Mg3ZnS3Te (Amm2)

Mg3ZnS3Te was modelled from Zn4S3Te (Amm2; itself made from ZnS by substitution) by replacing 75% of the Zn by Mg in an ordered pattern.

How was it computed?
We optimised the atoms and lattice with plane-wave PBE in VASP, keeping the symmetry. We then ran the hybrid PBE0@PBE (GPAW) on the result. For comparison we relaxed it with the machine-learned potential MACE-MPA-0.

Computing times, on virtual CPUs of a shared server
Method | k-points | One run
PBE (VASP) | 7×4×4 | not given
PBE0@PBE (GPAW) | 4×2×2 | 2.4 min on 2 CPUs
MACE-MPA-0 | n/a | under 1 s on 1 CPU
One run is the wall time to compute the 8-atom cell from scratch, at fixed geometry with those k-points, plus any analysis of its bands, orbitals and charges, which differs between methods.

Spin-orbit coupling is left out of the properties listed below, though the crystal holds Te. The formation energy's elemental references include the S8 molecule.

Where are the atoms?
data_Mg3ZnS3Te
_symmetry_space_group_name_H-M 'Amm2'
_symmetry_Int_Tables_number 38
_cell_length_a 4.142
_cell_length_b 8.238
_cell_length_c 11.601
_cell_angle_alpha 90
_cell_angle_beta 90
_cell_angle_gamma 90
loop_
_atom_site_label
_atom_site_fract_x
_atom_site_fract_y
_atom_site_fract_z
S1 0 0.2541 0.1236
S2 0.5 0 0.8777
Mg1 0 0 0.9993
Mg2 0.5 0.2711 0.2407
Zn1 0 0 0.5155
Te1 0.5 0 0.379

What does the calculation predict?
Property | Method and value
Band gap (eV) | PBE gives 1.64, PBE0@PBE gives 3.17
Formation energy (eV/atom) | PBE gives −1.120, MACE-MPA-0 gives −1.122
Volume per atom (Å³) | PBE gives 24.74, MACE-MPA-0 gives 24.93
Bulk modulus (GPa) | PBE gives 51, MACE-MPA-0 gives 49

In PBE the gap is direct; the valence edge is mainly Te p; the conduction edge is mainly S s and Mg s.

What is known of its stability?
At 0 K, PBE finds no imaginary vibration at the zone centre. Its PBE energy of mixing from Zn4S3Te and Mg4S3Te in the Amm2 structure is −30 meV/atom.